Relaxed structures: Pr2CuO4

In Pr2CuO4, every Pr atom was replaced by Y, La or Sm. Each began in the structure of Pr2CuO4, and the atoms and the lattice relaxed within its symmetry.

Sm2CuO4 (I4/mmm), spin-polarized, relaxed in PBEsol (VASP):
{"group": "I4/mmm", "cell": {"a": 3.869, "c": 11.752}, "sites": [["Cu", "2a", 0, 0, 0], ["O", "4c", 0, 0.5, 0], ["O", "4d", 0, 0.5, 0.25], ["Sm", "4e", 0, 0, 0.3533]]}

Y2CuO4 (I4/mmm), held on the lattice of Pr2CuO4, relaxed in PBEsol (VASP):
{"group": "I4/mmm", "cell": {"a": 3.91, "c": 11.71}, "sites": [["Cu", "2a", 0, 0, 0], ["O", "4c", 0, 0.5, 0], ["O", "4d", 0, 0.5, 0.25], ["Y", "4e", 0, 0, 0.3468]]}
